Relaxed structures: GeSi5

Films of GeSi5 were cut with (0001) or (10-11) faces. Hydrogen caps every broken bond. Indices refer to the conventional cell of the ordered crystal (R32). On the hexagonal axes of the simpler crystal in which Si and Ge aren't told apart, (0001) is of the type {0001} and (10-11) is of the type {11-21}. The in-plane lattice was held at the bulk's, and all atoms relaxed.

GeSi5 (R32), relaxed in HSE06 (our DFT code):
{"group": "R32", "cell": {"a": 6.678, "c": 19.116}, "sites": [["Ge", "6c", 0, 0, 0.436], ["Si", "6c", 0, 0, 0.1056], ["Si", "6c", 0, 0, 0.2301], ["Si", "18f", 0.0021, 0.3398, 0.6048]]}

GeSi5 (R32), relaxed in LDA (CP2K):
{"group": "R32", "cell": {"a": 6.606, "c": 18.937}, "sites": [["Ge", "6c", 0, 0, 0.4363], ["Si", "6c", 0, 0, 0.1056], ["Si", "6c", 0, 0, 0.23], ["Si", "18f", 0.0019, 0.339, 0.6047]]}

The (0001) surface of GeSi5 (R32), 12.7 Å film, hydrogen-capped, relaxed in HSE06 (our DFT code):
30
Lattice="6.6784 0 0 -3.3392 5.7837 0 0 0 26.4059" pbc="T T F"
H 0 3.856 6.493
H 0 0 6.599
H 3.339 1.928 6.562
Ge 0 3.856 8.033
Si 0 0 8.094
Si 3.339 1.928 8.055
Si 2.224 0.024 8.835
Si 5.546 1.914 8.835
Si 2.248 3.846 8.835
Si 2.265 0.004 11.201
Si 5.543 1.959 11.201
Si 2.21 3.82 11.201
Ge 0 0 11.98
Si 3.339 1.928 12.023
Si 0 3.856 12.006
Ge 0 0 14.426
Si 3.339 1.928 14.4
Si 0 3.856 14.382
Si -1.129 1.963 15.205
Si 2.204 3.824 15.205
Si -1.075 5.78 15.205
Si -1.091 1.938 17.571
Si 2.207 3.87 17.571
Si -1.115 5.76 17.571
Si 0 0 18.312
Ge 3.339 1.928 18.373
Si 0 3.856 18.35
H 0 0 19.807
H 0 3.856 19.844
H 3.339 1.928 19.913

The (0001) surface of GeSi5 (R32), 12.7 Å film, hydrogen-capped, relaxed in PBEsol (our DFT code):
30
Lattice="6.6665 0 0 -3.3332 5.7733 0 0 0 26.4059" pbc="T T F"
H 0 3.849 6.492
H 0 0 6.593
H 3.333 1.924 6.553
Ge 0 3.849 8.04
Si 0 0 8.1
Si 3.333 1.924 8.06
Si 2.22 0.023 8.841
Si 5.536 1.911 8.841
Si 2.243 3.839 8.841
Si 2.26 0.004 11.203
Si 5.533 1.956 11.203
Si 2.207 3.814 11.203
Ge 0 0 11.982
Si 3.333 1.924 12.026
Si 0 3.849 12.008
Ge 0 0 14.424
Si 3.333 1.924 14.398
Si 0 3.849 14.38
Si -1.127 1.96 15.203
Si 2.2 3.818 15.203
Si -1.073 5.769 15.203
Si -1.09 1.935 17.564
Si 2.203 3.862 17.564
Si -1.113 5.75 17.564
Si 0 0 18.306
Si 0 3.849 18.346
Ge 3.333 1.924 18.366
H 0 0 19.813
H 3.333 1.924 19.914
H 0 3.849 19.853

The (0001) surface of GeSi5 (R32), 12.7 Å film, hydrogen-capped, relaxed in r2SCAN (our DFT code):
30
Lattice="6.6777 0 0 -3.3389 5.7831 0 0 0 26.4059" pbc="T T F"
H 0 3.855 6.496
H 0 0 6.591
H 3.339 1.928 6.556
Ge 0 3.855 8.032
Si 0 0 8.086
Si 3.339 1.928 8.05
Si 2.223 0.023 8.831
Si 5.546 1.914 8.831
Si 2.247 3.846 8.831
Si 2.262 0.004 11.198
Si 5.543 1.957 11.198
Si 2.211 3.822 11.198
Ge 0 0 11.981
Si 3.339 1.928 12.023
Si 0 3.855 12.005
Ge 0 0 14.425
Si 3.339 1.928 14.4
Si 0 3.855 14.383
Si -1.128 1.961 15.208
Si 2.205 3.826 15.208
Si -1.077 5.779 15.208
Si -1.092 1.937 17.575
Si 2.207 3.869 17.575
Si -1.115 5.76 17.575
Si 0 0 18.32
Ge 3.339 1.928 18.374
Si 0 3.855 18.356
H 0 0 19.815
H 0 3.855 19.85
H 3.339 1.928 19.91

The (0001) surface of GeSi5 (R32), 12.7 Å film, hydrogen-capped, relaxed in LDA (CP2K):
30
Lattice="6.6057 0 0 -3.3029 5.7207 0 0 0 26.4059" pbc="T T F"
H 0 0 6.645
H 3.303 1.907 6.612
H 0 3.814 6.562
Si 0 0 8.14
Si 3.303 1.907 8.106
Ge 0 3.814 8.081
Si 2.201 0.019 8.878
Si 5.489 1.897 8.878
Si 2.218 3.805 8.878
Si 2.235 0.003 11.22
Si 5.486 1.934 11.22
Si 2.188 3.784 11.22
Ge 0 0 11.998
Si 3.303 1.907 12.034
Si 0 3.814 12.02
Ge 0 0 14.408
Si 3.303 1.907 14.386
Si 0 3.814 14.372
Si -1.115 1.937 15.186
Si 2.183 3.787 15.186
Si -1.068 5.718 15.186
Si -1.085 1.916 17.528
Si 2.186 3.824 17.528
Si -1.102 5.702 17.528
Si 0 0 18.266
Ge 3.303 1.907 18.324
Si 0 3.814 18.3
H 0 0 19.761
H 3.303 1.907 19.844
H 0 3.814 19.794

The (10-11) surface of GeSi5 (R32), 11.1 Å film, hydrogen-capped, relaxed in HSE06 (our DFT code):
34
Lattice="7.4478 -0.0016 0 -2.993 5.9702 0 0 0 25.5044" pbc="T T F"
H 0.747 3.715 6.539
H 1.79 0.161 6.663
H 3.772 1.62 6.675
H 4.107 5.069 7.426
Ge 2.538 1.224 7.482
H 5.474 2.32 7.528
Si 1.031 3.03 7.835
Si -0.957 2.006 8.568
Si 3.738 5.642 8.754
Si 1.727 4.605 9.42
Si 3.029 0.25 9.619
Si -1.997 5.206 10.303
Si 5.725 2.889 10.599
Si 3.677 1.855 11.225
Si 1.996 3.488 11.463
Si -0.036 2.521 12.196
Ge 0.312 0.163 12.397
Ge 2.674 5.082 13.107
Si 3.985 0.802 13.309
Si -0.998 5.722 14.042
Si -0.696 3.398 14.28
Si 4.698 2.374 14.906
Si 3.007 3.979 15.202
Si 0.978 2.957 15.886
Si 1.261 0.636 16.085
Si 3.681 5.613 16.75
Si 4.949 1.231 16.937
Si 2.939 0.251 17.67
H 5.304 2.235 17.976
Ge 0.491 3.933 18.022
H 3.92 4.975 18.079
H -0.564 3.181 18.83
H 1.79 3.897 18.842
H 2.56 0.889 18.966

The (10-11) surface of GeSi5 (R32), 11.1 Å film, hydrogen-capped, relaxed in PBEsol (our DFT code):
34
Lattice="7.4378 0.0001 0 -2.9876 5.9596 0 0 0 25.5044" pbc="T T F"
H 0.747 3.72 6.538
H 1.794 0.158 6.673
H 3.792 1.636 6.711
H 4.117 5.051 7.416
Ge 2.539 1.228 7.503
H 5.441 2.313 7.526
Si 1.028 3.027 7.846
Si -0.961 2.001 8.571
Si 3.74 5.631 8.755
Si 1.731 4.599 9.426
Si 3.028 0.252 9.628
Si -1.99 5.196 10.305
Si 5.716 2.883 10.603
Si 3.673 1.853 11.231
Si 1.995 3.483 11.467
Si -0.035 2.516 12.195
Ge 0.311 0.162 12.396
Ge 2.672 5.074 13.109
Si 3.981 0.8 13.31
Si -0.996 5.712 14.037
Si -0.695 3.392 14.274
Si 4.695 2.371 14.902
Si 3.002 3.971 15.199
Si 0.974 2.951 15.876
Si 1.255 0.632 16.078
Si 3.676 5.599 16.75
Si 4.946 1.234 16.933
Si 2.935 0.254 17.658
H 5.317 2.251 17.978
Ge 0.485 3.927 18.002
H 3.915 4.95 18.088
H -0.592 3.167 18.794
H 1.788 3.884 18.831
H 2.548 0.894 18.967

The (10-11) surface of GeSi5 (R32), 11.1 Å film, hydrogen-capped, relaxed in r2SCAN (our DFT code):
34
Lattice="7.454 0.0019 0 -2.9927 5.9696 0 0 0 25.5044" pbc="T T F"
H 0.766 3.718 6.542
H 1.796 0.169 6.678
H 3.776 1.611 6.68
H 4.108 5.066 7.424
Ge 2.547 1.228 7.492
H 5.49 2.34 7.524
Si 1.043 3.033 7.839
Si -0.952 2.01 8.563
Si 3.743 5.646 8.75
Si 1.734 4.609 9.424
Si 3.033 0.253 9.623
Si -1.996 5.208 10.3
Si 5.733 2.893 10.596
Si 3.685 1.859 11.227
Si 2.002 3.491 11.468
Si -0.034 2.52 12.194
Ge 0.309 0.162 12.395
Ge 2.681 5.086 13.11
Si 3.989 0.802 13.311
Si -0.999 5.721 14.036
Si -0.699 3.396 14.278
Si 4.701 2.376 14.909
Si 3.009 3.982 15.204
Si 0.978 2.957 15.882
Si 1.257 0.635 16.08
Si 3.686 5.617 16.754
Si 4.947 1.232 16.941
Si 2.934 0.246 17.666
H 5.29 2.24 17.98
Ge 0.488 3.931 18.012
H 3.933 4.978 18.08
H -0.555 3.175 18.824
H 1.785 3.899 18.827
H 2.551 0.878 18.963

The (10-11) surface of GeSi5 (R32), 11.1 Å film, hydrogen-capped, relaxed in LDA (CP2K):
34
Lattice="7.3751 0.0026 0 -2.9604 5.9053 0 0 0 25.5044" pbc="T T F"
H 0.754 3.69 6.596
H 1.82 0.17 6.738
H 3.787 1.652 6.836
H 4.106 5.002 7.465
Ge 2.532 1.225 7.565
H 5.401 2.295 7.551
Si 1.028 3 7.892
Si -0.951 1.987 8.595
Si 3.714 5.583 8.785
Si 1.72 4.563 9.456
Si 3.001 0.254 9.666
Si -1.974 5.152 10.332
Si 5.667 2.859 10.612
Si 3.646 1.84 11.253
Si 1.982 3.458 11.483
Si -0.034 2.49 12.191
Ge 0.302 0.16 12.399
Ge 2.655 5.034 13.105
Si 3.949 0.793 13.314
Si -0.992 5.661 14.022
Si -0.692 3.36 14.252
Si 4.658 2.352 14.893
Si 2.978 3.94 15.173
Si 0.965 2.928 15.838
Si 1.24 0.627 16.048
Si 3.644 5.548 16.719
Si 4.902 1.226 16.909
Si 2.906 0.247 17.612
Ge 0.468 3.885 17.939
H 5.268 2.229 17.953
H 3.874 4.886 18.04
H -0.625 3.135 18.669
H 1.739 3.824 18.767
H 2.517 0.879 18.909
